Monoclinic Ni2Pt4GeSi5 from first principles

This crystal was derived from Ni6GeSi5 (Pm; itself made from NiSi by substitution) by replacing 66.7% of the Ni by Pt in an ordered pattern.

How was it computed?
The DFT code relaxed the cell in PBE, with the DFT code's soft PAW datasets, plane waves to 420 eV, Gaussian smearing of 0.1 eV.

Computing times, on virtual CPUs of a shared Intel Xeon (Granite Rapids) server
Method | k-points | One run
PBE | 6×10×4 | 3.4 min on 2 CPUs
r2SCAN | 6×10×4 | 5.7 min on 1 CPU
One run is the wall time to compute the 12-atom cell from scratch, at fixed geometry with those k-points, plus any analysis of its bands, orbitals and charges, which differs between methods.

The density of states is a broadened average over interpolated bands, and can be 20% or more from the value at the Fermi level itself. The properties listed below are for a state with no moment on Ni.

Where are the atoms?
The crystal is monoclinic (Pm). Its primitive cell in fractional coordinates:
a, b, c = 5.964, 3.416, 8.344 Å; α, β, γ = 90°, 91.8°, 90°
Si 0.6211 0.5 0.4545
Si 0.2228 0 0.3935
Si 0.9418 0.5 0.7748
Si 0.5641 0 0.7154
Si 0.2735 0.5 0.1055
Pt 0.5467 0 0.2282
Pt 0.9565 0.5 0.2921
Pt 0.278 0.5 0.6119
Pt 0.5933 0.5 0.9309
Ni 0.889 0 0.5666
Ni 0.2137 0 0.8794
Ge 0.8995 0 0.0473

What is known of its stability?
Its PBE energy of mixing from Ni6GeSi5 and Pt6GeSi5 in the Pm structure is +27 meV/atom.

What does the calculation predict?
Formation energy (eV/atom): PBE gives −0.484
Volume per atom (Å³): PBE gives 14.16
Density of states within 0.4 eV of E_F (states/eV per atom): PBE gives 0.26

It has no band gap in PBE. The machine-learned potential SevenNet-0 has no result, as it relaxes the crystal to another structure.